Tetragonal ZrTa2NbN4 from first principles

The starting structure is that of NbN (Fm-3m), with 1/2 of the Nb replaced by Ta and 1/4 of the Nb replaced by Zr in one ordered arrangement.

Method
The geometry is from PBEsol (VASP, 520 eV cutoff) under symmetry constraints. Values from the machine-learned potential PET-MAD-S 1.6 follow a separate relaxation.

Computing times, on virtual CPUs of a shared server
Method | k-points | One run
PBEsol (VASP) | 12×12×4 | 3.9 min on 2 CPUs
r2SCAN (VASP) | 12×12×4 | 6.9 min on 4 CPUs
PET-MAD-S 1.6 | n/a | under 1 s on 1 CPU
One run is the wall time to compute the 8-atom cell from scratch, at fixed geometry with those k-points, plus any analysis of its bands, orbitals and charges, which differs between methods.

A machine-learned potential finds that this structure, once disturbed, distorts and gains at least 61 meV per atom. The density of states is a broadened average over interpolated bands, and can be 20% or more from the value at the Fermi level itself.

Structure
data_ZrTa2NbN4
_symmetry_space_group_name_H-M 'P4mm'
_symmetry_Int_Tables_number 99
_cell_length_a 3.127
_cell_length_b 3.127
_cell_length_c 8.836
_cell_angle_alpha 90
_cell_angle_beta 90
_cell_angle_gamma 90
loop_
_atom_site_label
_atom_site_fract_x
_atom_site_fract_y
_atom_site_fract_z
N1 0 0 0.9953
N2 0.5 0.5 0.2522
N3 0 0 0.5034
N4 0.5 0.5 0.749
Zr1 0 0 0.2474
Nb1 0.5 0.5 0.9988
Ta1 0.5 0.5 0.5018
Ta2 0 0 0.752

Stability
At 0 K, PET-MAD-S 1.6 finds it unstable, with imaginary vibration in a supercell of 32 atoms (down to 151i cm⁻¹).

Properties
Property | Method and value
Formation energy (eV/atom) | PBEsol gives −1.327, PET-MAD-S 1.6 gives −1.290
Volume per atom (Å³) | PBEsol gives 10.80, PET-MAD-S 1.6 gives 11.03
Bulk modulus (GPa) | PET-MAD-S 1.6 gives 263
Density of states at E_F (states/eV per atom) | PBEsol gives 0.43

It has no band gap in PBEsol, and the states at the Fermi level are mainly Ta d and Nb d.